Relaxed structures: BaSrCa2O2S2

In BaSrCa2O2S2, every S atom was replaced by Se or Te. Each began in the structure of BaSrCa2O2S2, and the atoms and the lattice relaxed within its symmetry.

BaSrCa2O2S2 (P3m1), relaxed in HSE06 (our DFT code):
{"group": "P3m1", "cell": {"a": 4.177, "c": 13.033}, "sites": [["Ba", "1a", 0, 0, 0.0034], ["Ca", "1c", "2/3", "1/3", 0.2765], ["Ca", "1c", "2/3", "1/3", 0.7622], ["O", "1c", "2/3", "1/3", 0.4402], ["O", "1c", "2/3", "1/3", 0.9263], ["S", "1a", 0, 0, 0.668], ["S", "1b", "1/3", "2/3", 0.1821], ["Sr", "1b", "1/3", "2/3", 0.5057]]}

BaSrCa2O2S2 (P3m1), relaxed in LDA (GPAW):
{"group": "P3m1", "cell": {"a": 4.104, "c": 12.765}, "sites": [["Ba", "1a", 0, 0, 0.0043], ["Ca", "1c", "2/3", "1/3", 0.2769], ["Ca", "1c", "2/3", "1/3", 0.7606], ["O", "1c", "2/3", "1/3", 0.4424], ["O", "1c", "2/3", "1/3", 0.9263], ["S", "1a", 0, 0, 0.6656], ["S", "1b", "1/3", "2/3", 0.1817], ["Sr", "1b", "1/3", "2/3", 0.5065]]}

BaSrCa2O2S2 (P3m1), relaxed in r2SCAN+D3(BJ) (our DFT code):
{"group": "P3m1", "cell": {"a": 4.165, "c": 12.933}, "sites": [["Ba", "1a", 0, 0, 0.0035], ["Ca", "1c", "2/3", "1/3", 0.2766], ["Ca", "1c", "2/3", "1/3", 0.7611], ["O", "1c", "2/3", "1/3", 0.4414], ["O", "1c", "2/3", "1/3", 0.9262], ["S", "1a", 0, 0, 0.6671], ["S", "1b", "1/3", "2/3", 0.1824], ["Sr", "1b", "1/3", "2/3", 0.506]]}

BaSrCa2O2Se2 (P3m1), relaxed in PBEsol (our DFT code):
{"group": "P3m1", "cell": {"a": 4.221, "c": 13.188}, "sites": [["Ba", "1a", 0, 0, 0.0005], ["Ca", "1c", "2/3", "1/3", 0.2806], ["Ca", "1c", "2/3", "1/3", 0.7671], ["O", "1c", "2/3", "1/3", 0.4411], ["O", "1c", "2/3", "1/3", 0.928], ["Se", "1a", 0, 0, 0.6652], ["Se", "1b", "1/3", "2/3", 0.1785], ["Sr", "1b", "1/3", "2/3", 0.5032]]}

BaSrCa2O2Se2 (P3m1), relaxed in r2SCAN (our DFT code):
{"group": "P3m1", "cell": {"a": 4.277, "c": 13.277}, "sites": [["Ba", "1a", 0, 0, 0], ["Ca", "1c", "2/3", "1/3", 0.2805], ["Ca", "1c", "2/3", "1/3", 0.7666], ["O", "1c", "2/3", "1/3", 0.4408], ["O", "1c", "2/3", "1/3", 0.9273], ["Se", "1a", 0, 0, 0.6663], ["Se", "1b", "1/3", "2/3", 0.1802], ["Sr", "1b", "1/3", "2/3", 0.5027]]}

BaSrCa2O2Se2 (P3m1), relaxed in LDA (GPAW):
{"group": "P3m1", "cell": {"a": 4.185, "c": 13.057}, "sites": [["Ba", "1a", 0, 0, 0.0007], ["Ca", "1c", "2/3", "1/3", 0.281], ["Ca", "1c", "2/3", "1/3", 0.7659], ["O", "1c", "2/3", "1/3", 0.4423], ["O", "1c", "2/3", "1/3", 0.9275], ["Se", "1a", 0, 0, 0.6643], ["Se", "1b", "1/3", "2/3", 0.1791], ["Sr", "1b", "1/3", "2/3", 0.5033]]}

BaSrCa2O2Se2 (P3m1), relaxed in r2SCAN+D3(BJ) (our DFT code):
{"group": "P3m1", "cell": {"a": 4.254, "c": 13.216}, "sites": [["Ba", "1a", 0, 0, 0.0001], ["Ca", "1c", "2/3", "1/3", 0.2806], ["Ca", "1c", "2/3", "1/3", 0.7664], ["O", "1c", "2/3", "1/3", 0.4413], ["O", "1c", "2/3", "1/3", 0.9274], ["Se", "1a", 0, 0, 0.6658], ["Se", "1b", "1/3", "2/3", 0.1799], ["Sr", "1b", "1/3", "2/3", 0.5029]]}

BaSrCa2O2Te2 (P3m1), relaxed in PBEsol (our DFT code):
{"group": "P3m1", "cell": {"a": 4.362, "c": 13.833}, "sites": [["Ba", "1a", 0, 0, 0.9947], ["Ca", "1c", "2/3", "1/3", 0.2882], ["Ca", "1c", "2/3", "1/3", 0.7767], ["O", "1c", "2/3", "1/3", 0.4405], ["O", "1c", "2/3", "1/3", 0.9294], ["Sr", "1b", "1/3", "2/3", 0.4977], ["Te", "1a", 0, 0, 0.6627], ["Te", "1b", "1/3", "2/3", 0.1744]]}

BaSrCa2O2Te2 (P3m1), relaxed in LDA (GPAW):
{"group": "P3m1", "cell": {"a": 4.32, "c": 13.687}, "sites": [["Ba", "1a", 0, 0, 0.9947], ["Ca", "1c", "2/3", "1/3", 0.2885], ["Ca", "1c", "2/3", "1/3", 0.7756], ["O", "1c", "2/3", "1/3", 0.4417], ["O", "1c", "2/3", "1/3", 0.9292], ["Sr", "1b", "1/3", "2/3", 0.4977], ["Te", "1a", 0, 0, 0.6619], ["Te", "1b", "1/3", "2/3", 0.175]]}

BaSrCa2O2Te2 (P3m1), relaxed in r2SCAN+D3(BJ) (our DFT code):
{"group": "P3m1", "cell": {"a": 4.411, "c": 13.829}, "sites": [["Ba", "1a", 0, 0, 0.994], ["Ca", "1c", "2/3", "1/3", 0.2881], ["Ca", "1c", "2/3", "1/3", 0.7758], ["O", "1c", "2/3", "1/3", 0.4407], ["O", "1c", "2/3", "1/3", 0.9289], ["Sr", "1b", "1/3", "2/3", 0.4973], ["Te", "1a", 0, 0, 0.6635], ["Te", "1b", "1/3", "2/3", 0.176]]}

BaSrCa2O2Se2 (P3m1), held on the lattice of BaSrCa2O2S2, relaxed in HSE06 (our DFT code):
{"group": "P3m1", "cell": {"a": 4.177, "c": 13.032}, "sites": [["Ba", "1a", 0, 0, 0.0006], ["Ca", "1c", "2/3", "1/3", 0.2808], ["Ca", "1c", "2/3", "1/3", 0.7666], ["O", "1c", "2/3", "1/3", 0.4421], ["O", "1c", "2/3", "1/3", 0.9283], ["Se", "1a", 0, 0, 0.6643], ["Se", "1b", "1/3", "2/3", 0.1784], ["Sr", "1b", "1/3", "2/3", 0.5032]]}

BaSrCa2O2Se2 (P3m1), held on the lattice of BaSrCa2O2S2, relaxed in PBEsol (our DFT code):
{"group": "P3m1", "cell": {"a": 4.136, "c": 12.887}, "sites": [["Ba", "1a", 0, 0, 0.0009], ["Ca", "1c", "2/3", "1/3", 0.2807], ["Ca", "1c", "2/3", "1/3", 0.7661], ["O", "1c", "2/3", "1/3", 0.4433], ["O", "1c", "2/3", "1/3", 0.9291], ["Se", "1a", 0, 0, 0.6632], ["Se", "1b", "1/3", "2/3", 0.1775], ["Sr", "1b", "1/3", "2/3", 0.5035]]}

BaSrCa2O2Se2 (P3m1), held on the lattice of BaSrCa2O2S2, relaxed in r2SCAN (our DFT code):
{"group": "P3m1", "cell": {"a": 4.186, "c": 12.99}, "sites": [["Ba", "1a", 0, 0, 0.0004], ["Ca", "1c", "2/3", "1/3", 0.2806], ["Ca", "1c", "2/3", "1/3", 0.7657], ["O", "1c", "2/3", "1/3", 0.4428], ["O", "1c", "2/3", "1/3", 0.9282], ["Se", "1a", 0, 0, 0.6643], ["Se", "1b", "1/3", "2/3", 0.1791], ["Sr", "1b", "1/3", "2/3", 0.5031]]}

BaSrCa2O2Se2 (P3m1), held on the lattice of BaSrCa2O2S2, relaxed in LDA (GPAW):
{"group": "P3m1", "cell": {"a": 4.104, "c": 12.765}, "sites": [["Ba", "1a", 0, 0, 0.0011], ["Ca", "1c", "2/3", "1/3", 0.2812], ["Ca", "1c", "2/3", "1/3", 0.7649], ["O", "1c", "2/3", "1/3", 0.4444], ["O", "1c", "2/3", "1/3", 0.9285], ["Se", "1a", 0, 0, 0.6624], ["Se", "1b", "1/3", "2/3", 0.1784], ["Sr", "1b", "1/3", "2/3", 0.5035]]}

BaSrCa2O2Se2 (P3m1), held on the lattice of BaSrCa2O2S2, relaxed in r2SCAN+D3(BJ) (our DFT code):
{"group": "P3m1", "cell": {"a": 4.165, "c": 12.932}, "sites": [["Ba", "1a", 0, 0, 0.0005], ["Ca", "1c", "2/3", "1/3", 0.2808], ["Ca", "1c", "2/3", "1/3", 0.7655], ["O", "1c", "2/3", "1/3", 0.4432], ["O", "1c", "2/3", "1/3", 0.9284], ["Se", "1a", 0, 0, 0.6638], ["Se", "1b", "1/3", "2/3", 0.1789], ["Sr", "1b", "1/3", "2/3", 0.5031]]}
